Computed properties of Co3Ni5 (Pmm2)

The starting structure is a calculated one from the Alexandria database (agm003290362).

How was it computed?
r2SCAN: meta-GGA DFT (our DFT code), gave the structure
HSE06: hybrid DFT (our DFT code), relaxed for itself
PBEsol: plane-wave DFT (our DFT code), relaxed for itself

Computing times, on virtual CPUs of a shared Intel Xeon server
Method | k-points | One run
r2SCAN (our DFT code) | 16×10×5 | 4.2 min on 4 CPUs
r2SCAN (VASP) | 16×10×5 | not given
PBEsol (our DFT code) | 16×10×5 | 3.3 min on 2 CPUs
r2SCAN (our DFT code, second run) | 16×10×5 | 3 min on 2 CPUs
MS0 (VASP) | 16×10×5 | not given
HSE06 (our DFT code) | 13×8×4 | 4 min on 16 CPUs
PBEsol+DMFT (w2dynamics) | 14×10×4 | not given
One run is the wall time to compute the 8-atom cell from scratch, at fixed geometry with those k-points, plus any analysis of its bands, orbitals and charges, which differs between methods. DMFT's k-points and times are for primitive cells, which can have fewer atoms, and one run covers its bands and all the iterations of its loop.

r2SCAN tends to overstate a metal's moments. HSE06 tends to make a metal's bands too wide and its moments too large, so a GGA is often nearer to measurement. The density of states is a broadened average over interpolated bands, and can be 20% or more from the value at the Fermi level itself. Bulk Co3Ni5 was computed with parallel spins. At its relaxed geometry under PBEsol, the lower of two antiparallel starts ends about 20 meV per magnetic atom higher, and no other order was tried.

What does the calculation predict?
Formation energy (eV/atom): r2SCAN gives 0.002, HSE06 gives −0.118, PBEsol gives 0.002
Spin moment per atom (μB): r2SCAN gives 1.15, HSE06 gives 1.32, PBEsol gives 1.01
Volume per atom (Å³): r2SCAN gives 10.57, HSE06 gives 11.61, PBEsol gives 10.39
Density of states at E_F (states/eV per atom): r2SCAN gives 1.10, HSE06 gives 0.23, PBEsol gives 1.24

It has no band gap in r2SCAN, and the states at the Fermi level are mainly Ni d and Co d. It has none in HSE06 either. Dynamical mean-field theory (PBEsol+DMFT in w2dynamics; U = 7.3 eV and J = 0.88 eV on Co d; U = 8.5 eV and J = 0.93 eV on Ni d) describes the paramagnet at 600 K. Such results depend on U and J. The paramagnet is a metal whose quasiparticles are damped, so its mass enhancement is rough. It has a mass enhancement of 2.3 and unscreened d moments of up to 1.0 μB.

What is known of its stability?
At 0 K, the machine-learned potential SevenNet-0 finds no imaginary vibration in a supercell of 64 atoms.

Where are the atoms?
data_Co3Ni5
_symmetry_space_group_name_H-M 'Pmm2'
_symmetry_Int_Tables_number 25
_cell_length_a 2.459
_cell_length_b 3.995
_cell_length_c 8.605
_cell_angle_alpha 90
_cell_angle_beta 90
_cell_angle_gamma 90
loop_
_atom_site_label
_atom_site_fract_x
_atom_site_fract_y
_atom_site_fract_z
Co1 0 0 0.9986
Co2 0 0.5 0.1613
Co3 0.5 0 0.2497
Ni1 0 0 0.4972
Ni2 0 0.5 0.6629
Ni3 0.5 0 0.7477
Ni4 0.5 0.5 0.4142
Ni5 0.5 0.5 0.9124